YCu5Sb (P4/mmm)

YCu5Sb was built from YPd5Sb (P4/mmm) by replacing Pd by Cu.

Method
Our DFT code relaxed the cell in PBEsol, with our DFT code's soft PAW datasets, plane waves to 420 eV, Gaussian smearing of 0.1 eV. A copy was also relaxed with the machine-learned potential SevenNet-0 and r2SCAN (GPAW).

Computing times, on virtual CPUs of a shared AMD EPYC server
Method | k-points | One run
PBEsol (our DFT code) | 9×9×5 | 39 s on 1 CPU
r2SCAN (GPAW) | 9×9×5 | not given
v2-sregTM (VASP) | 9×9×5 | not given
sX-LDA (VASP) | 8×8×4 | not given
SevenNet-0 | n/a | under 1 s on 1 CPU
One run is the wall time to compute the 7-atom cell from scratch, at fixed geometry with those k-points, plus any analysis of its bands, orbitals and charges, which differs between methods. sX-LDA (VASP) takes its exact exchange from every second k-point along each axis.

A machine-learned potential finds that this structure, once disturbed, distorts and gains at least 235 meV per atom. The density of states is a broadened average over interpolated bands, and can be 20% or more from the value at the Fermi level itself.

Structure
The crystal is tetragonal (P4/mmm). Its primitive cell in fractional coordinates:
a, b, c = 3.885, 3.885, 7.752 Å; α, β, γ = 90°, 90°, 90°
Y 0 0 0
Cu 0.5 0.5 0
Cu 0 0.5 0.2633
Cu 0 0.5 0.7367
Cu 0.5 0 0.2633
Cu 0.5 0 0.7367
Sb 0.5 0.5 0.5

Stability
At 0 K, PBEsol finds it unstable against strain. In PBEsol it is unstable against its elements.

Properties
Property | Method and value
Formation energy (eV/atom) | PBEsol gives 0.167, SevenNet-0 gives 0.057, r2SCAN gives 0.154
Volume per atom (Å³) | PBEsol gives 16.71, SevenNet-0 gives 17.31, r2SCAN gives 17.37
Density of states at E_F (states/eV per atom) | PBEsol gives 0.51, r2SCAN gives 0.49
Highest phonon at Γ (cm⁻¹) | PBEsol gives 214, SevenNet-0 gives 195

It has no band gap in PBEsol. It has none in sX-LDA either. The hybrid HSE06 in our DFT code has no result, as it relaxes the crystal to another structure.